Relaxed structures: Li2HgBr4

In Li2HgBr4, every Hg atom was replaced by Zn or Cd. Each began in the structure of Li2HgBr4, and the atoms and the lattice relaxed within its symmetry.

Li2HgBr4 (P-42m), relaxed in PBEsol+U+D3(BJ)-ATM (our DFT code):
{"group": "P-42m", "cell": {"a": 5.721, "c": 5.661}, "sites": [["Br", "4n", 0.2274, 0.2274, 0.7503], ["Hg", "1b", 0.5, 0.5, 0.5], ["Li", "2e", 0, 0.5, 0]]}

Li2ZnBr4 (P-42m), relaxed in PBEsol (VASP):
{"group": "P-42m", "cell": {"a": 5.847, "c": 5.451}, "sites": [["Br", "4n", 0.253, 0.253, 0.7367], ["Li", "2e", 0, 0.5, 0], ["Zn", "1b", 0.5, 0.5, 0.5]]}

Li2ZnBr4 (P-42m), relaxed in PBEsol+U+D3(BJ)-ATM (our DFT code):
{"group": "P-42m", "cell": {"a": 5.668, "c": 5.442}, "sites": [["Br", "4n", 0.2453, 0.2453, 0.7349], ["Li", "2e", 0, 0.5, 0], ["Zn", "1b", 0.5, 0.5, 0.5]]}

Li2CdBr4 (P-42m), relaxed in PBEsol (VASP):
{"group": "P-42m", "cell": {"a": 5.867, "c": 5.749}, "sites": [["Br", "4n", 0.2388, 0.2388, 0.7525], ["Cd", "1b", 0.5, 0.5, 0.5], ["Li", "2e", 0, 0.5, 0]]}

Li2CdBr4 (P-42m), relaxed in PBEsol+U+D3(BJ)-ATM (our DFT code):
{"group": "P-42m", "cell": {"a": 5.702, "c": 5.693}, "sites": [["Br", "4n", 0.2314, 0.2314, 0.749], ["Cd", "1b", 0.5, 0.5, 0.5], ["Li", "2e", 0, 0.5, 0]]}

Li2CdBr4 (P-42m), relaxed in r2SCAN+D3(BJ)-ATM (our DFT code):
{"group": "P-42m", "cell": {"a": 5.832, "c": 5.812}, "sites": [["Br", "4n", 0.2378, 0.2378, 0.7532], ["Cd", "1b", 0.5, 0.5, 0.5], ["Li", "2e", 0, 0.5, 0]]}
